Relaxed structures: In4Al3P2As5

In In4Al3P2As5, one As atom in 15 (site 1 of 5) was replaced by Si or Sn. All runs used one cell of 42 atoms, in which the atoms and the lattice relaxed.

In4Al3P2As5 (Cm), relaxed in r2SCAN:
{"group": "Cm", "cell": {"a": 7.176, "b": 4.143, "c": 23.882, "beta": 95.75}, "sites": [["Al", "2a", 0.1101, 0.5, 0.8303], ["Al", "2a", 0.2489, 0.5, 0.2467], ["Al", "2a", 0.3196, 0, 0.9591], ["As", "2a", 0.0758, 0.5, 0.7274], ["As", "2a", 0.2146, 0.5, 0.1438], ["As", "2a", 0.3586, 0.5, 0.5756], ["As", "2a", 0.4261, 0, 0.2783], ["As", "2a", 0.497, 0.5, 0.991], ["In", "2a", 0.034, 0, 0.1022], ["In", "2a", 0.1781, 0, 0.534], ["In", "2a", 0.3953, 0.5, 0.6859], ["In", "2a", 0.4632, 0, 0.3898], ["P", "2a", 0.1422, 0, 0.4268], ["P", "2a", 0.2863, 0, 0.859]]}

In4Al3P2As5 (Cm), relaxed in PBEsol:
{"group": "Cm", "cell": {"a": 7.158, "b": 4.133, "c": 23.798, "beta": 95.76}, "sites": [["Al", "2a", 0.1804, 0.5, 0.0409], ["Al", "2a", 0.251, 0, 0.753], ["Al", "2a", 0.3898, 0, 0.1695], ["As", "2a", 0.0031, 0, 0.009], ["As", "2a", 0.0738, 0.5, 0.7214], ["As", "2a", 0.1414, 0, 0.4245], ["As", "2a", 0.2854, 0, 0.8562], ["As", "2a", 0.4243, 0, 0.2727], ["In", "2a", 0.0367, 0.5, 0.6099], ["In", "2a", 0.1048, 0, 0.3142], ["In", "2a", 0.3219, 0.5, 0.4661], ["In", "2a", 0.466, 0.5, 0.8979], ["P", "2a", 0.2137, 0.5, 0.1413], ["P", "2a", 0.3578, 0.5, 0.5732]]}

In4Al3P2As5 (Cm), relaxed in r2SCAN+rVV10:
{"group": "Cm", "cell": {"a": 7.152, "b": 4.129, "c": 23.806, "beta": 95.75}, "sites": [["Al", "2a", 0.1803, 0.5, 0.0408], ["Al", "2a", 0.251, 0, 0.7531], ["Al", "2a", 0.3899, 0, 0.1697], ["As", "2a", 0.003, 0, 0.0089], ["As", "2a", 0.0738, 0.5, 0.7216], ["As", "2a", 0.1414, 0, 0.4244], ["As", "2a", 0.2854, 0, 0.8561], ["As", "2a", 0.4243, 0, 0.2726], ["In", "2a", 0.0368, 0.5, 0.6102], ["In", "2a", 0.1048, 0, 0.3142], ["In", "2a", 0.3219, 0.5, 0.466], ["In", "2a", 0.466, 0.5, 0.8979], ["P", "2a", 0.2137, 0.5, 0.1411], ["P", "2a", 0.3578, 0.5, 0.5732]]}

In4Al3P2As5 (started in Cm), relaxed in HSE06:
{"group": "R3m", "cell": {"a": 4.144, "c": 71.255}, "sites": [["Al", "3a", 0, 0, 0.2511], ["Al", "3a", 0, 0, 0.3899], ["Al", "3a", 0, 0, 0.6804], ["As", "3a", 0, 0, 0.003], ["As", "3a", 0, 0, 0.1415], ["As", "3a", 0, 0, 0.2855], ["As", "3a", 0, 0, 0.4243], ["As", "3a", 0, 0, 0.5738], ["In", "3a", 0, 0, 0.1047], ["In", "3a", 0, 0, 0.5367], ["In", "3a", 0, 0, 0.822], ["In", "3a", 0, 0, 0.966], ["P", "3a", 0, 0, 0.7137], ["P", "3a", 0, 0, 0.8577]]}

Si substituting for As (site 1 of 5) in In4Al3P2As5 (Cm), 1 in 15, relaxed in r2SCAN:
42
Lattice="-6.202 -3.5807 0.003 6.2026 -3.5817 -0.0015 2.0588 1.1886 23.8291" pbc="T T T"
In -0.004 -0.002 2.301
In -2.069 -3.583 2.407
In 2.065 -3.582 2.406
As -4.153 -2.397 3.44
As -0.001 -2.369 3.44
As 4.151 -2.398 3.439
Al -4.139 -2.39 5.878
Al -0.005 -2.393 5.878
Al 4.128 -2.39 5.876
As -0.005 -4.779 6.641
As -2.072 -1.196 6.641
As 2.061 -1.196 6.64
In -0.004 -4.778 9.283
In -2.072 -1.196 9.282
In 2.063 -1.196 9.281
P -2.071 -3.583 10.174
P 2.064 -3.583 10.172
P -0.004 -0.002 10.174
In -2.07 -3.585 12.715
In 2.062 -3.582 12.714
In -0.007 -0.004 12.715
As -4.139 -2.39 13.721
As -0.005 -2.39 13.728
As 4.13 -2.39 13.727
In -4.14 -2.39 16.346
In -0.005 -2.391 16.357
In 4.129 -2.391 16.356
As -0.001 -4.78 17.347
As -2.075 -1.198 17.348
As 2.063 -1.192 17.346
Al 0 -4.781 19.815
Al -2.078 -1.2 19.816
Al 2.062 -1.192 19.814
P -2.061 -3.591 20.471
P 2.062 -3.571 20.469
P -0.016 -0.009 20.47
Al -2.1 -3.571 22.878
Al 2.06 -3.615 22.876
Al 0.018 0.011 22.878
Si -4.139 -2.39 23.59
As -0.006 -2.39 23.609
As 4.13 -2.391 23.607

Si substituting for As (site 1 of 5) in In4Al3P2As5 (Cm), 1 in 15, relaxed in PBEsol:
42
Lattice="-6.1867 -3.5719 0.0025 6.1866 -3.5717 -0.0013 2.055 1.1864 23.734" pbc="T T T"
In -0.003 -0.002 2.285
In -2.064 -3.573 2.393
In 2.06 -3.572 2.392
As -4.145 -2.393 3.418
As -0.001 -2.36 3.418
As 4.143 -2.393 3.417
Al -4.127 -2.383 5.857
Al -0.004 -2.386 5.856
Al 4.118 -2.382 5.855
As -0.004 -4.766 6.617
As -2.065 -1.192 6.617
As 2.057 -1.192 6.616
In -0.002 -4.765 9.249
In -2.065 -1.192 9.249
In 2.059 -1.191 9.248
P -2.064 -3.574 10.131
P 2.06 -3.573 10.13
P -0.003 -0.002 10.131
In -2.064 -3.576 12.661
In 2.058 -3.572 12.66
In -0.007 -0.004 12.661
As -4.128 -2.384 13.664
As -0.004 -2.384 13.674
As 4.12 -2.383 13.672
In -4.129 -2.384 16.278
In -0.005 -2.384 16.293
In 4.119 -2.384 16.291
As 0 -4.768 17.28
As -2.071 -1.195 17.28
As 2.058 -1.188 17.278
Al 0 -4.769 19.747
Al -2.074 -1.197 19.748
Al 2.057 -1.187 19.746
P -2.056 -3.582 20.388
P 2.057 -3.561 20.387
P -0.017 -0.01 20.387
Al -2.094 -3.561 22.792
Al 2.056 -3.604 22.79
Al 0.019 0.011 22.792
Si -4.129 -2.384 23.485
As -0.005 -2.384 23.509
As 4.119 -2.384 23.508

Si substituting for As (site 1 of 5) in In4Al3P2As5 (Cm), 1 in 15, relaxed in r2SCAN+rVV10:
42
Lattice="-6.1806 -3.5684 0.0036 6.1813 -3.5697 -0.0018 2.0499 1.1835 23.7554" pbc="T T T"
In -0.005 -0.003 2.295
In -2.063 -3.571 2.399
In 2.057 -3.57 2.398
As -4.139 -2.39 3.431
As -0.001 -2.361 3.431
As 4.136 -2.391 3.429
Al -4.126 -2.382 5.863
Al -0.007 -2.385 5.863
Al 4.112 -2.383 5.861
As -0.006 -4.764 6.623
As -2.066 -1.193 6.622
As 2.053 -1.193 6.621
In -0.004 -4.763 9.254
In -2.065 -1.192 9.254
In 2.055 -1.192 9.252
P -2.064 -3.572 10.143
P 2.056 -3.571 10.141
P -0.005 -0.003 10.143
In -2.064 -3.574 12.675
In 2.054 -3.57 12.674
In -0.009 -0.005 12.675
As -4.126 -2.382 13.678
As -0.005 -2.383 13.687
As 4.115 -2.383 13.685
In -4.127 -2.382 16.291
In -0.006 -2.383 16.304
In 4.114 -2.384 16.302
As -0.001 -4.764 17.293
As -2.069 -1.195 17.294
As 2.055 -1.188 17.291
Al 0 -4.765 19.755
Al -2.072 -1.196 19.756
Al 2.054 -1.187 19.753
P -2.054 -3.579 20.406
P 2.055 -3.559 20.404
P -0.017 -0.01 20.405
Al -2.093 -3.56 22.809
Al 2.052 -3.602 22.807
Al 0.016 0.009 22.809
Si -4.125 -2.382 23.517
As -0.006 -2.383 23.537
As 4.115 -2.384 23.535

Si substituting for As (site 1 of 5) in In4Al3P2As5 (Cm), 1 in 15, relaxed in HSE06:
42
Lattice="-6.2035 -3.5816 0.0002 6.2029 -3.5806 -0.0001 2.0674 1.1936 23.8296" pbc="T T T"
In 0 0 2.304
In -2.068 -3.581 2.401
In 2.067 -3.581 2.401
As -4.151 -2.397 3.44
As 0 -2.37 3.44
As 4.15 -2.396 3.44
Al -4.134 -2.387 5.883
Al -0.001 -2.39 5.883
Al 4.133 -2.386 5.883
As -0.001 -4.777 6.649
As -2.067 -1.194 6.649
As 2.066 -1.193 6.649
In -0.001 -4.776 9.292
In -2.068 -1.194 9.292
In 2.067 -1.193 9.291
P -2.068 -3.582 10.175
P 2.067 -3.581 10.175
P -0.001 -0.001 10.177
In -2.066 -3.582 12.717
In 2.067 -3.579 12.717
In -0.002 -0.001 12.719
As -4.136 -2.388 13.717
As -0.001 -2.388 13.725
As 4.134 -2.387 13.725
In -4.135 -2.387 16.343
In 0 -2.387 16.355
In 4.136 -2.387 16.354
As 0.003 -4.777 17.341
As -2.071 -1.196 17.341
As 2.067 -1.19 17.34
Al 0.005 -4.778 19.809
Al -2.073 -1.197 19.809
Al 2.068 -1.188 19.809
P -2.057 -3.588 20.464
P 2.067 -3.568 20.464
P -0.011 -0.006 20.464
Al -2.095 -3.565 22.866
Al 2.068 -3.613 22.866
Al 0.027 0.016 22.866
Si -4.136 -2.388 23.591
As 0 -2.388 23.607
As 4.135 -2.387 23.607

Sn substituting for As (site 1 of 5) in In4Al3P2As5 (Cm), 1 in 15, relaxed in r2SCAN:
42
Lattice="-6.2357 -3.6002 0.0015 6.2351 -3.5992 -0.0007 2.0743 1.1976 23.9025" pbc="T T T"
In -2.079 -3.601 2.462
In 2.077 -3.6 2.461
In -0.002 -0.001 2.524
As -4.143 -2.392 3.502
As -0.001 -2.418 3.503
As 4.14 -2.391 3.503
Al -4.146 -2.394 5.945
Al -0.002 -2.417 5.945
Al 4.14 -2.393 5.944
As -0.002 -4.812 6.695
As -2.072 -1.196 6.694
As 2.067 -1.195 6.694
In -0.001 -4.805 9.341
In -2.077 -1.199 9.341
In 2.073 -1.198 9.34
P -2.079 -3.601 10.212
P 2.076 -3.599 10.211
P -0.003 -0.002 10.222
In -2.077 -3.604 12.759
In 2.076 -3.595 12.759
In -0.008 -0.004 12.768
As -4.158 -2.401 13.733
As -0.003 -2.403 13.755
As 4.152 -2.4 13.754
In -4.159 -2.401 16.353
In -0.003 -2.402 16.384
In 4.154 -2.4 16.384
As 0.007 -4.807 17.351
As -2.089 -1.206 17.351
As 2.075 -1.19 17.35
Al 0.003 -4.805 19.805
Al -2.087 -1.205 19.805
Al 2.076 -1.194 19.804
P -2.057 -3.615 20.47
P 2.075 -3.573 20.47
P -0.026 -0.015 20.471
Al -1.986 -3.657 22.861
Al 2.075 -3.49 22.86
Al -0.1 -0.058 22.862
Sn -4.16 -2.402 23.704
As -0.003 -2.402 23.702
As 4.153 -2.401 23.701

Sn substituting for As (site 1 of 5) in In4Al3P2As5 (Cm), 1 in 15, relaxed in PBEsol:
42
Lattice="-6.2184 -3.5902 0.002 6.2176 -3.5888 -0.001 2.067 1.1934 23.8122" pbc="T T T"
In -2.074 -3.591 2.448
In 2.071 -3.589 2.447
In -0.003 -0.002 2.505
As -4.133 -2.386 3.483
As -0.002 -2.41 3.484
As 4.13 -2.385 3.483
Al -4.134 -2.387 5.924
Al -0.003 -2.411 5.925
Al 4.128 -2.386 5.924
As -0.003 -4.799 6.672
As -2.066 -1.193 6.672
As 2.06 -1.191 6.671
In -0.001 -4.792 9.308
In -2.071 -1.196 9.307
In 2.067 -1.194 9.307
P -2.074 -3.592 10.171
P 2.07 -3.589 10.17
P -0.003 -0.002 10.183
In -2.071 -3.595 12.706
In 2.069 -3.584 12.705
In -0.01 -0.006 12.715
As -4.148 -2.395 13.677
As -0.004 -2.398 13.704
As 4.139 -2.394 13.703
In -4.148 -2.395 16.287
In -0.004 -2.396 16.325
In 4.14 -2.394 16.324
As 0.007 -4.796 17.287
As -2.086 -1.205 17.288
As 2.068 -1.185 17.286
Al 0.003 -4.793 19.744
Al -2.085 -1.204 19.745
Al 2.068 -1.189 19.743
P -2.053 -3.607 20.391
P 2.068 -3.563 20.39
P -0.029 -0.017 20.392
Al -1.982 -3.648 22.78
Al 2.067 -3.481 22.779
Al -0.102 -0.059 22.782
Sn -4.149 -2.396 23.603
As -0.005 -2.396 23.614
As 4.14 -2.395 23.613

Sn substituting for As (site 1 of 5) in In4Al3P2As5 (Cm), 1 in 15, relaxed in r2SCAN+rVV10:
42
Lattice="-6.2135 -3.5874 0.0016 6.2131 -3.5866 -0.0008 2.0666 1.1932 23.8273" pbc="T T T"
In -2.072 -3.588 2.451
In 2.07 -3.587 2.45
In -0.003 -0.002 2.517
As -4.128 -2.383 3.492
As -0.001 -2.411 3.493
As 4.125 -2.382 3.493
Al -4.131 -2.385 5.928
Al -0.003 -2.409 5.929
Al 4.125 -2.384 5.928
As -0.002 -4.795 6.675
As -2.065 -1.192 6.674
As 2.059 -1.191 6.674
In -0.001 -4.789 9.311
In -2.07 -1.195 9.311
In 2.065 -1.194 9.31
P -2.072 -3.589 10.179
P 2.069 -3.587 10.178
P -0.003 -0.002 10.191
In -2.069 -3.592 12.717
In 2.068 -3.582 12.716
In -0.009 -0.005 12.727
As -4.144 -2.392 13.688
As -0.003 -2.395 13.712
As 4.137 -2.392 13.712
In -4.144 -2.392 16.297
In -0.003 -2.394 16.331
In 4.139 -2.392 16.33
As 0.007 -4.791 17.296
As -2.083 -1.202 17.296
As 2.068 -1.185 17.295
Al 0.004 -4.788 19.744
Al -2.081 -1.201 19.745
Al 2.068 -1.189 19.743
P -2.05 -3.603 20.404
P 2.068 -3.561 20.403
P -0.027 -0.015 20.405
Al -1.979 -3.644 22.791
Al 2.068 -3.478 22.79
Al -0.1 -0.058 22.792
Sn -4.145 -2.393 23.631
As -0.003 -2.393 23.629
As 4.139 -2.393 23.628

Sn substituting for As (site 1 of 5) in In4Al3P2As5 (Cm), 1 in 15, relaxed in HSE06:
42
Lattice="-6.2345 -3.5995 0.0003 6.2335 -3.5978 -0.0001 2.0774 1.1994 23.9193" pbc="T T T"
In -2.079 -3.599 2.469
In 2.077 -3.598 2.469
In 0 0 2.543
As -4.14 -2.39 3.507
As -0.001 -2.419 3.507
As 4.138 -2.389 3.507
Al -4.142 -2.391 5.953
Al -0.001 -2.417 5.954
Al 4.14 -2.39 5.954
As -0.001 -4.81 6.708
As -2.069 -1.195 6.708
As 2.068 -1.194 6.708
In -0.001 -4.803 9.353
In -2.076 -1.198 9.353
In 2.074 -1.197 9.353
P -2.078 -3.6 10.221
P 2.077 -3.598 10.221
P -0.002 -0.001 10.232
In -2.074 -3.602 12.767
In 2.077 -3.593 12.766
In -0.005 -0.003 12.775
As -4.155 -2.399 13.739
As -0.001 -2.401 13.761
As 4.153 -2.398 13.761
In -4.156 -2.399 16.359
In 0 -2.4 16.391
In 4.155 -2.398 16.391
As 0.008 -4.805 17.355
As -2.087 -1.205 17.355
As 2.077 -1.189 17.355
Al 0.005 -4.802 19.811
Al -2.085 -1.204 19.811
Al 2.077 -1.192 19.811
P -2.056 -3.613 20.476
P 2.077 -3.572 20.476
P -0.025 -0.014 20.477
Al -1.983 -3.653 22.861
Al 2.079 -3.488 22.86
Al -0.095 -0.055 22.861
Sn -4.158 -2.401 23.738
As -0.001 -2.401 23.723
As 4.154 -2.398 23.723
